Zr2InS4 (P2/m)

The starting structure is a calculated one from the Alexandria database (agm006026220).

How was it computed?
Structure relaxed by PBEsol in a DFT program. Relaxed separately: the hybrid HSE06.

Computing times, on virtual CPUs of a shared AMD EPYC server
Method | k-points | One run
PBEsol | 6×10×5 | 48 s on 1 CPU
r2SCAN | 6×10×5 | 98 s on 1 CPU
HSE06 | 5×8×4 | 45 s on 4 CPUs
One run is the wall time to compute the 7-atom cell from scratch, at fixed geometry with those k-points, plus any analysis of its bands, orbitals and charges, which differs between methods.

The formation energy's elemental references include the S8 molecule. The resistivity is only the part that phonons cause in a perfect, ordered crystal, by the Boltzmann equation with harmonic phonons and no thermal expansion. In tests, half of 74 compounds measured 1.1 to 2 times r2SCAN's value, or 1.2 to 2.1 times PBEsol's, in part from their defects. A quarter measured more, carbides often several times as much, and a few about a third less than was computed. The mean over directions is the inverse of the mean conductivity, and is near a polycrystal's value. HSE06 tends to make a metal's bands too wide and its moments too large, so a GGA is often nearer to measurement.

Where are the atoms?
{"space_group": "P2/m (No. 10)", "abc_angstrom": [6.198, 3.566, 7.71], "angles": [90, 92.39, 90], "sites": [["S", "2m", 0.3229, 0, 0.3032], ["S", "2n", 0.1765, 0.5, 0.6986], ["Zr", "1c", 0, 0, 0.5], ["Zr", "1h", 0.5, 0.5, 0.5], ["In", "1a", 0, 0, 0]]}

What does the calculation predict?
Property | Method and value
Formation energy (eV/atom) | PBEsol gives −1.378, HSE06 gives −1.477
Volume per atom (Å³) | PBEsol gives 24.32, HSE06 gives 25.74
Resistivity from phonons at 300 K (mean over directions), in μΩ cm | PBEsol gives 85.3
Bulk modulus (GPa) | PBEsol gives 39

It has no band gap in PBEsol, and the states at the Fermi level are mainly Zr d. It has none in HSE06 either. The tight-binding model GFN1-xTB has no result, as it relaxes the parent to another structure.

What is known of its stability?
At 0 K, PBEsol finds no imaginary vibration in a supercell of 112 atoms.